Relaxed structures: Ga4AlAs3Sb2

Biaxial strain was applied to Ga4AlAs3Sb2 in the (10-10) plane. Positive strain is tensile. Indices refer to the conventional cell of the ordered crystal (R3m). The atoms and the rest of the lattice relaxed, so that the only stress is the imposed one.

Ga4AlAs3Sb2 (R3m), relaxed in GAM (VASP):
{"group": "R3m", "cell": {"a": 4.261, "c": 52.087}, "sites": [["Al", "3a", 0, 0, 0.3985], ["As", "3a", 0, 0, 0.3506], ["As", "3a", 0, 0, 0.7466], ["As", "3a", 0, 0, 0.9532], ["Ga", "3a", 0, 0, 0.0018], ["Ga", "3a", 0, 0, 0.1998], ["Ga", "3a", 0, 0, 0.6046], ["Ga", "3a", 0, 0, 0.7952], ["Sb", "3a", 0, 0, 0.1476], ["Sb", "3a", 0, 0, 0.5521]]}

Ga4AlAs3Sb2 (R3m), -2.4% biaxial strain in the (10-10) plane, relaxed in r2SCAN (our DFT code):
{"group": "Cm", "cell": {"a": 7.295, "b": 4.047, "c": 16.698, "beta": 99.04}, "sites": [["Al", "2a", 0.1011, 0.5, 0.8037], ["As", "2a", 0.0482, 0, 0.1417], ["As", "2a", 0.1517, 0.5, 0.9506], ["As", "2a", 0.2561, 0, 0.7608], ["Ga", "2a", 0.2028, 0, 0.614], ["Ga", "2a", 0.2965, 0.5, 0.3998], ["Ga", "2a", 0.3937, 0, 0.1848], ["Ga", "2a", 0.4976, 0.5, 0.9948], ["Sb", "2a", 0.3543, 0.5, 0.5568], ["Sb", "2a", 0.4481, 0, 0.343]]}

Ga4AlAs3Sb2 (R3m), -2.4% biaxial strain in the (10-10) plane, relaxed in PBEsol (our DFT code):
{"group": "Cm", "cell": {"a": 7.297, "b": 4.042, "c": 16.654, "beta": 99.12}, "sites": [["Al", "2a", 0.1015, 0.5, 0.804], ["As", "2a", 0.0483, 0, 0.1421], ["As", "2a", 0.1523, 0.5, 0.9514], ["As", "2a", 0.257, 0, 0.7613], ["Ga", "2a", 0.203, 0, 0.6142], ["Ga", "2a", 0.2951, 0.5, 0.3995], ["Ga", "2a", 0.3929, 0, 0.1838], ["Ga", "2a", 0.4975, 0.5, 0.9947], ["Sb", "2a", 0.355, 0.5, 0.5566], ["Sb", "2a", 0.4471, 0, 0.3425]]}

Ga4AlAs3Sb2 (R3m), -2.4% biaxial strain in the (10-10) plane, relaxed in HSE06 (our DFT code):
{"group": "Cm", "cell": {"a": 7.293, "b": 4.051, "c": 16.738, "beta": 99.0}, "sites": [["Al", "2a", 0.1009, 0.5, 0.8034], ["As", "2a", 0.0484, 0, 0.1415], ["As", "2a", 0.1515, 0.5, 0.9502], ["As", "2a", 0.2559, 0, 0.7606], ["Ga", "2a", 0.2027, 0, 0.6137], ["Ga", "2a", 0.2971, 0.5, 0.4], ["Ga", "2a", 0.3942, 0, 0.1857], ["Ga", "2a", 0.4974, 0.5, 0.9946], ["Sb", "2a", 0.3537, 0.5, 0.5568], ["Sb", "2a", 0.4483, 0, 0.3434]]}

Ga4AlAs3Sb2 (R3m), -2.4% biaxial strain in the (10-10) plane, relaxed in HISS (our DFT code):
{"group": "Cm", "cell": {"a": 7.241, "b": 4.023, "c": 16.632, "beta": 98.99}, "sites": [["Al", "2a", 0.1008, 0.5, 0.8034], ["As", "2a", 0.0484, 0, 0.1416], ["As", "2a", 0.1515, 0.5, 0.9505], ["As", "2a", 0.2557, 0, 0.7602], ["Ga", "2a", 0.2026, 0, 0.6135], ["Ga", "2a", 0.2971, 0.5, 0.4], ["Ga", "2a", 0.3943, 0, 0.1858], ["Ga", "2a", 0.4975, 0.5, 0.9949], ["Sb", "2a", 0.3537, 0.5, 0.5567], ["Sb", "2a", 0.4483, 0, 0.3435]]}

Ga4AlAs3Sb2 (R3m), -1.2% biaxial strain in the (10-10) plane, relaxed in r2SCAN (our DFT code):
{"group": "Cm", "cell": {"a": 7.234, "b": 4.097, "c": 16.881, "beta": 98.53}, "sites": [["Al", "2a", 0.101, 0.5, 0.8037], ["As", "2a", 0.0475, 0, 0.1412], ["As", "2a", 0.1505, 0.5, 0.95], ["As", "2a", 0.2544, 0, 0.76], ["Ga", "2a", 0.2038, 0, 0.6139], ["Ga", "2a", 0.2989, 0.5, 0.4003], ["Ga", "2a", 0.3948, 0, 0.1859], ["Ga", "2a", 0.4979, 0.5, 0.995], ["Sb", "2a", 0.353, 0.5, 0.5567], ["Sb", "2a", 0.4482, 0, 0.3433]]}

Ga4AlAs3Sb2 (R3m), -1.2% biaxial strain in the (10-10) plane, relaxed in PBEsol (our DFT code):
{"group": "Cm", "cell": {"a": 7.238, "b": 4.091, "c": 16.835, "beta": 98.59}, "sites": [["Al", "2a", 0.1015, 0.5, 0.8043], ["As", "2a", 0.0477, 0, 0.1417], ["As", "2a", 0.1512, 0.5, 0.9508], ["As", "2a", 0.2552, 0, 0.7606], ["Ga", "2a", 0.2039, 0, 0.6144], ["Ga", "2a", 0.2972, 0.5, 0.3999], ["Ga", "2a", 0.394, 0, 0.1844], ["Ga", "2a", 0.498, 0.5, 0.9951], ["Sb", "2a", 0.354, 0.5, 0.5563], ["Sb", "2a", 0.4473, 0, 0.3424]]}

Ga4AlAs3Sb2 (R3m), -1.2% biaxial strain in the (10-10) plane, relaxed in HSE06 (our DFT code):
{"group": "Cm", "cell": {"a": 7.239, "b": 4.101, "c": 16.923, "beta": 98.51}, "sites": [["Al", "2a", 0.1011, 0.5, 0.8037], ["As", "2a", 0.0476, 0, 0.1412], ["As", "2a", 0.1507, 0.5, 0.9498], ["As", "2a", 0.2544, 0, 0.76], ["Ga", "2a", 0.2036, 0, 0.6138], ["Ga", "2a", 0.2987, 0.5, 0.4004], ["Ga", "2a", 0.3949, 0, 0.1862], ["Ga", "2a", 0.498, 0.5, 0.995], ["Sb", "2a", 0.3528, 0.5, 0.5566], ["Sb", "2a", 0.4481, 0, 0.3433]]}

Ga4AlAs3Sb2 (R3m), -1.2% biaxial strain in the (10-10) plane, relaxed in HISS (our DFT code):
{"group": "Cm", "cell": {"a": 7.189, "b": 4.073, "c": 16.816, "beta": 98.5}, "sites": [["Al", "2a", 0.1011, 0.5, 0.8037], ["As", "2a", 0.0476, 0, 0.1413], ["As", "2a", 0.1508, 0.5, 0.9501], ["As", "2a", 0.2543, 0, 0.7596], ["Ga", "2a", 0.2035, 0, 0.6136], ["Ga", "2a", 0.2988, 0.5, 0.4003], ["Ga", "2a", 0.3949, 0, 0.1863], ["Ga", "2a", 0.4981, 0.5, 0.9953], ["Sb", "2a", 0.3528, 0.5, 0.5564], ["Sb", "2a", 0.4481, 0, 0.3433]]}

Ga4AlAs3Sb2 (R3m), +1.2% biaxial strain in the (10-10) plane, relaxed in r2SCAN (our DFT code):
{"group": "Cm", "cell": {"a": 7.134, "b": 4.197, "c": 17.253, "beta": 97.63}, "sites": [["Al", "2a", 0.1019, 0.5, 0.8042], ["As", "2a", 0.0466, 0, 0.1405], ["As", "2a", 0.1495, 0.5, 0.9493], ["As", "2a", 0.2523, 0, 0.7592], ["Ga", "2a", 0.2055, 0, 0.6143], ["Ga", "2a", 0.3012, 0.5, 0.4009], ["Ga", "2a", 0.3961, 0, 0.1865], ["Ga", "2a", 0.4992, 0.5, 0.9956], ["Sb", "2a", 0.351, 0.5, 0.5564], ["Sb", "2a", 0.4469, 0, 0.3431]]}

Ga4AlAs3Sb2 (R3m), +1.2% biaxial strain in the (10-10) plane, relaxed in PBEsol (our DFT code):
{"group": "Cm", "cell": {"a": 7.11, "b": 4.191, "c": 17.201, "beta": 97.58}, "sites": [["Al", "2a", 0.1018, 0.5, 0.8047], ["As", "2a", 0.0465, 0, 0.141], ["As", "2a", 0.1492, 0.5, 0.9499], ["As", "2a", 0.2519, 0, 0.7595], ["Ga", "2a", 0.2061, 0, 0.6147], ["Ga", "2a", 0.3024, 0.5, 0.4007], ["Ga", "2a", 0.3959, 0, 0.1854], ["Ga", "2a", 0.4991, 0.5, 0.9958], ["Sb", "2a", 0.3503, 0.5, 0.556], ["Sb", "2a", 0.447, 0, 0.3423]]}

Ga4AlAs3Sb2 (R3m), +2.4% biaxial strain in the (10-10) plane, relaxed in r2SCAN (our DFT code):
{"group": "Cm", "cell": {"a": 7.087, "b": 4.246, "c": 17.441, "beta": 97.22}, "sites": [["Al", "2a", 0.1024, 0.5, 0.8046], ["As", "2a", 0.046, 0, 0.1403], ["As", "2a", 0.149, 0.5, 0.9491], ["As", "2a", 0.2515, 0, 0.7589], ["Ga", "2a", 0.2065, 0, 0.6147], ["Ga", "2a", 0.3023, 0.5, 0.4011], ["Ga", "2a", 0.3965, 0, 0.1864], ["Ga", "2a", 0.4997, 0.5, 0.9958], ["Sb", "2a", 0.35, 0.5, 0.5563], ["Sb", "2a", 0.446, 0, 0.3429]]}

Ga4AlAs3Sb2 (R3m), +2.4% biaxial strain in the (10-10) plane, relaxed in PBEsol (our DFT code):
{"group": "Cm", "cell": {"a": 7.06, "b": 4.241, "c": 17.386, "beta": 97.11}, "sites": [["Al", "2a", 0.1022, 0.5, 0.8048], ["As", "2a", 0.0457, 0, 0.1407], ["As", "2a", 0.1485, 0.5, 0.9495], ["As", "2a", 0.2509, 0, 0.7591], ["Ga", "2a", 0.2071, 0, 0.6148], ["Ga", "2a", 0.3035, 0.5, 0.401], ["Ga", "2a", 0.3964, 0, 0.1858], ["Ga", "2a", 0.4995, 0.5, 0.996], ["Sb", "2a", 0.3496, 0.5, 0.5559], ["Sb", "2a", 0.4464, 0, 0.3424]]}

Ga4AlAs3Sb2 (R3m), +2.4% biaxial strain in the (10-10) plane, relaxed in GAM (VASP):
{"group": "Cm", "cell": {"a": 7.293, "b": 4.363, "c": 17.924, "beta": 97.3}, "sites": [["Al", "2a", 0.1025, 0.5, 0.805], ["As", "2a", 0.0452, 0, 0.14], ["As", "2a", 0.1486, 0.5, 0.9478], ["As", "2a", 0.2528, 0, 0.7598], ["Ga", "2a", 0.2078, 0, 0.615], ["Ga", "2a", 0.302, 0.5, 0.4009], ["Ga", "2a", 0.3952, 0, 0.1861], ["Ga", "2a", 0.4987, 0.5, 0.995], ["Sb", "2a", 0.3512, 0.5, 0.5569], ["Sb", "2a", 0.446, 0, 0.3434]]}

Ga4AlAs3Sb2 (R3m), +2.4% biaxial strain in the (10-10) plane, relaxed in HSE06 (our DFT code):
{"group": "Cm", "cell": {"a": 7.099, "b": 4.25, "c": 17.486, "beta": 97.24}, "sites": [["Al", "2a", 0.1021, 0.5, 0.8043], ["As", "2a", 0.0461, 0, 0.1404], ["As", "2a", 0.1487, 0.5, 0.9488], ["As", "2a", 0.2513, 0, 0.7586], ["Ga", "2a", 0.2062, 0, 0.6141], ["Ga", "2a", 0.3022, 0.5, 0.4012], ["Ga", "2a", 0.3969, 0, 0.1873], ["Ga", "2a", 0.4995, 0.5, 0.9958], ["Sb", "2a", 0.3505, 0.5, 0.5562], ["Sb", "2a", 0.4466, 0, 0.3433]]}

Ga4AlAs3Sb2 (R3m), +2.4% biaxial strain in the (10-10) plane, relaxed in HISS (our DFT code):
{"group": "Cm", "cell": {"a": 7.053, "b": 4.221, "c": 17.374, "beta": 97.21}, "sites": [["Al", "2a", 0.1019, 0.5, 0.8041], ["As", "2a", 0.0456, 0, 0.1406], ["As", "2a", 0.1486, 0.5, 0.9492], ["As", "2a", 0.2511, 0, 0.7581], ["Ga", "2a", 0.2063, 0, 0.6137], ["Ga", "2a", 0.3026, 0.5, 0.401], ["Ga", "2a", 0.3963, 0, 0.1876], ["Ga", "2a", 0.4993, 0.5, 0.9962], ["Sb", "2a", 0.3511, 0.5, 0.556], ["Sb", "2a", 0.4472, 0, 0.3434]]}

Ga4AlAs3Sb2 (R3m), +2.4% biaxial strain in the (10-10) plane, other dimensions held, relaxed in r2SCAN (our DFT code):
{"group": "Cm", "cell": {"a": 7.183, "b": 4.246, "c": 17.468, "beta": 97.88}, "sites": [["Al", "2a", 0.398, 0, 0.1956], ["As", "2a", 0.2481, 0.5, 0.241], ["As", "2a", 0.3508, 0, 0.0509], ["As", "2a", 0.4534, 0.5, 0.8596], ["Ga", "2a", 0.0007, 0, 0.0044], ["Ga", "2a", 0.1036, 0.5, 0.8137], ["Ga", "2a", 0.1981, 0, 0.5991], ["Ga", "2a", 0.2941, 0.5, 0.3856], ["Sb", "2a", 0.0535, 0.5, 0.6568], ["Sb", "2a", 0.1497, 0, 0.4435]]}

Ga4AlAs3Sb2 (R3m), +2.4% biaxial strain in the (10-10) plane, other dimensions held, relaxed in PBEsol (our DFT code):
{"group": "Cm", "cell": {"a": 7.173, "b": 4.241, "c": 17.419, "beta": 97.89}, "sites": [["Al", "2a", 0.3981, 0, 0.1953], ["As", "2a", 0.2484, 0.5, 0.2408], ["As", "2a", 0.3511, 0, 0.0504], ["As", "2a", 0.4534, 0.5, 0.8591], ["Ga", "2a", 0.0009, 0, 0.0042], ["Ga", "2a", 0.1037, 0.5, 0.8144], ["Ga", "2a", 0.1973, 0, 0.5992], ["Ga", "2a", 0.2937, 0.5, 0.3854], ["Sb", "2a", 0.0534, 0.5, 0.6573], ["Sb", "2a", 0.1501, 0, 0.4438]]}

Ga4AlAs3Sb2 (R3m), +2.4% biaxial strain in the (10-10) plane, other dimensions held, relaxed in HSE06 (our DFT code):
{"group": "Cm", "cell": {"a": 7.189, "b": 4.25, "c": 17.511, "beta": 97.87}, "sites": [["Al", "2a", 0.3981, 0, 0.1959], ["As", "2a", 0.2482, 0.5, 0.2413], ["As", "2a", 0.3509, 0, 0.0511], ["As", "2a", 0.4532, 0.5, 0.8594], ["Ga", "2a", 0.0007, 0, 0.0043], ["Ga", "2a", 0.103, 0.5, 0.8128], ["Ga", "2a", 0.1986, 0, 0.599], ["Ga", "2a", 0.2946, 0.5, 0.3861], ["Sb", "2a", 0.0534, 0.5, 0.6564], ["Sb", "2a", 0.1494, 0, 0.4436]]}

Ga4AlAs3Sb2 (R3m), +2.4% biaxial strain in the (10-10) plane, other dimensions held, relaxed in HISS (our DFT code):
{"group": "Cm", "cell": {"a": 7.14, "b": 4.221, "c": 17.401, "beta": 97.86}, "sites": [["Al", "2a", 0.3983, 0, 0.196], ["As", "2a", 0.2484, 0.5, 0.2418], ["As", "2a", 0.3511, 0, 0.0508], ["As", "2a", 0.4535, 0.5, 0.8592], ["Ga", "2a", 0.0009, 0, 0.0039], ["Ga", "2a", 0.1033, 0.5, 0.8125], ["Ga", "2a", 0.1984, 0, 0.5991], ["Ga", "2a", 0.2944, 0.5, 0.3866], ["Sb", "2a", 0.053, 0.5, 0.6563], ["Sb", "2a", 0.1488, 0, 0.4438]]}
